CuAlSn (F-43m)

This crystal was built from PtAlSn (F-43m) by replacing Pt by Cu.

Structure relaxed by r2SCAN in a DFT program. Relaxed separately: the hybrid HSE06 and PBEsol.

Computing times, on virtual CPUs of a shared AMD EPYC server
Method | k-points | One run
r2SCAN | 10×10×10 | 15 s on 1 CPU
PBEsol | 10×10×10 | 15 s on 1 CPU
r2SCAN+rVV10 | 10×10×10 | 14 s on 1 CPU
HSE06 | 8×8×8 | 39 s on 2 CPUs
One run is the wall time to compute the 3-atom cell from scratch, at fixed geometry with those k-points, plus any analysis of its bands, orbitals and charges, which differs between methods.

The plasma energy is the unscreened one, from the bands' slopes on the Fermi surface, which was sampled on a fine grid of its own, and not on the k-mesh. It is not the plasmon's energy, which is shifted by transitions between bands. Among metals that have been measured, Drude fits to optical data mostly come within 10% of such values for simple and noble metals. They are up to about 40% lower for transition metals and their compounds, and lower still for strongly correlated ones. The resistivity is only the part that phonons cause in a perfect, ordered crystal, by the Boltzmann equation with harmonic phonons and no thermal expansion. In tests, half of 74 compounds measured 1.1 to 2 times r2SCAN's value, or 1.2 to 2.1 times PBEsol's, in part from their defects. A quarter measured more, carbides often several times as much, and a few about a third less than was computed. HSE06 tends to make a metal's bands too wide and its moments too large, so a GGA is often nearer to measurement.

The crystal is cubic (F-43m). Its primitive cell in POSCAR format:
CuAlSn
1.0
0 3.0297 3.0297
3.0297 0 3.0297
3.0297 3.0297 0
Al Sn Cu
1 1 1
Direct
0.75 0.75 0.75
0.25 0.25 0.25
0 0 0

Property | r2SCAN | HSE06 | PBEsol
Formation energy (eV/atom) | −0.040 | −0.044 | −0.078
Volume per atom (Å³) | 18.54 | 18.80 | 18.39
Resistivity from phonons at 300 K (mean over directions), in μΩ cm | 7.57 | n/a | 7.52
Drude plasma energy (mean over directions), in eV | 6.80 | n/a | 6.91

It has no band gap in r2SCAN. It has none in HSE06 either.

At 0 K, r2SCAN finds no imaginary vibration in a supercell of 192 atoms.